Relaxed structures: NaBiTe2

Superlattices of NaBiTe2 and LiBiTe2 were built with (001) interfaces. Each has n planes of Na and then n of Li, and n was varied. Each stands free: its atoms and lattice relaxed, so the two kinds of layer share one in-plane lattice. The two pure crystals are given unstrained, in the same structure.

NaBiTe2 (I41/amd), unstable to distortion according to a learned potential, relaxed in AM05 (SIESTA):
{"group": "I4_1/amd", "origin": 2, "cell": {"a": 6.3, "c": 13.048}, "sites": [["Bi", "4b", 0, 0.25, 0.375], ["Na", "4a", 0, 0.25, 0.875], ["Te", "8e", 0, 0.25, 0.1354]]}

NaLiBi2Te4 (I-4m2), 1 + 1 superlattice, unstable to distortion according to a learned potential, relaxed in PBEsol (VASP):
{"group": "I-4m2", "cell": {"a": 6.179, "c": 12.667}, "sites": [["Bi", "2b", 0, 0, 0.5], ["Bi", "2c", 0, 0.5, 0.25], ["Li", "2a", 0, 0, 0], ["Na", "2d", 0, 0.5, 0.75], ["Te", "4e", 0, 0, 0.2504], ["Te", "4f", 0, 0.5, 0.0049]]}

NaLiBi2Te4 (I-4m2), 1 + 1 superlattice, unstable to distortion according to a learned potential, relaxed in AM05 (SIESTA):
{"group": "I-4m2", "cell": {"a": 6.228, "c": 12.782}, "sites": [["Bi", "2b", 0, 0, 0.5], ["Bi", "2c", 0, 0.5, 0.25], ["Li", "2a", 0, 0, 0], ["Na", "2d", 0, 0.5, 0.75], ["Te", "4e", 0, 0, 0.2514], ["Te", "4f", 0, 0.5, 0.0053]]}

NaLiBi2Te4 (Pmma), 2 + 2 superlattice, unstable to distortion according to a learned potential, relaxed in PBEsol (VASP) (doubtful: differences from other cells or methods may come from unequal k-meshes, smearings or other settings):
{"group": "Pmma", "cell": {"a": 6.218, "b": 6.219, "c": 12.581}, "sites": [["Bi", "2e", 0.25, 0, 0.8747], ["Bi", "2f", 0.25, 0.5, 0.624], ["Li", "2e", 0.25, 0, 0.376], ["Na", "2f", 0.25, 0.5, 0.1244], ["Te", "2e", 0.25, 0, 0.1219], ["Te", "2e", 0.25, 0, 0.6276], ["Te", "2f", 0.25, 0.5, 0.3807], ["Te", "2f", 0.25, 0.5, 0.8679]]}

NaLiBi2Te4 (Pmma), 2 + 2 superlattice, unstable to distortion according to a learned potential, relaxed in AM05 (SIESTA) (doubtful: differences from other cells or methods may come from unequal k-meshes, smearings or other settings):
{"group": "Pmma", "cell": {"a": 6.271, "b": 6.275, "c": 12.693}, "sites": [["Bi", "2e", 0.25, 0, 0.8753], ["Bi", "2f", 0.25, 0.5, 0.6237], ["Li", "2e", 0.25, 0, 0.3788], ["Na", "2f", 0.25, 0.5, 0.1247], ["Te", "2e", 0.25, 0, 0.1216], ["Te", "2e", 0.25, 0, 0.6288], ["Te", "2f", 0.25, 0.5, 0.3805], ["Te", "2f", 0.25, 0.5, 0.8675]]}

LiBiTe2 (I41/amd), relaxed in PBEsol (VASP):
{"group": "I4_1/amd", "origin": 2, "cell": {"a": 6.139, "c": 12.295}, "sites": [["Bi", "4b", 0, 0.25, 0.375], ["Li", "4a", 0, 0.25, 0.875], ["Te", "8e", 0, 0.25, 0.1224]]}

LiBiTe2 (I41/amd), relaxed in AM05 (SIESTA):
{"group": "I4_1/amd", "origin": 2, "cell": {"a": 6.189, "c": 12.437}, "sites": [["Bi", "4b", 0, 0.25, 0.375], ["Li", "4a", 0, 0.25, 0.875], ["Te", "8e", 0, 0.25, 0.1235]]}
